Computed properties of Na2Zr3Cl8 (R3m)

Na2Zr3Cl8 was derived from Na2Ti3Cl8 (R3m) by replacing Ti by Zr.

Structure relaxed by r2SCAN in the program VASP. Relaxed separately: PBEsol (VASP) and the machine-learned potential PET-MAD-S 1.6.

Computing times, on virtual CPUs of a shared Intel Xeon server
Method | k-points | One run
r2SCAN (VASP) | 5×5×5 | not given
r2SCAN (GPAW) | 5×5×5 | 33 min on 6 CPUs
PBEsol (VASP) | 5×5×5 | not given
PET-MAD-S 1.6 | n/a | under 1 s on 1 CPU
One run is the wall time to compute the 13-atom cell from scratch, at fixed geometry with those k-points, plus any analysis of its bands, orbitals and charges, which differs between methods.

data_Na2Zr3Cl8
_symmetry_space_group_name_H-M 'R3m'
_symmetry_Int_Tables_number 160
_cell_length_a 7.159
_cell_length_b 7.159
_cell_length_c 20.778
_cell_angle_alpha 90
_cell_angle_beta 90
_cell_angle_gamma 120
loop_
_atom_site_label
_atom_site_fract_x
_atom_site_fract_y
_atom_site_fract_z
Na1 0 0 0.828
Na2 0 0 0.1595
Cl1 0.3338 0.1669 0.0717
Cl2 0.3337 0.1669 0.2525
Cl3 0 0 0.4242
Cl4 0 0 0.6029
Zr1 0.0546 0.5273 0.0007

Na has 6 Cl at 2.76 to 2.83 Å.

Property | r2SCAN | PBEsol | PET-MAD-S 1.6
Band gap (eV) | 0.64 | 0.45 | n/a
Formation energy (eV/atom) | −1.903 | −1.700 | −1.908
Volume per atom (Å³) | 23.65 | 23.09 | 23.90
Bulk modulus (GPa) | n/a | n/a | 33
Harmonic-mean electron mass (m_e) | 3.483 | 2.752 | n/a
Harmonic-mean hole mass (m_e) | 2.81 | 2.23 | n/a

In r2SCAN the gap is nearly direct; the valence edge is mainly Zr d; the conduction edge is mainly Zr d.

At 0 K, PET-MAD-S 1.6 finds no imaginary vibration at the zone centre.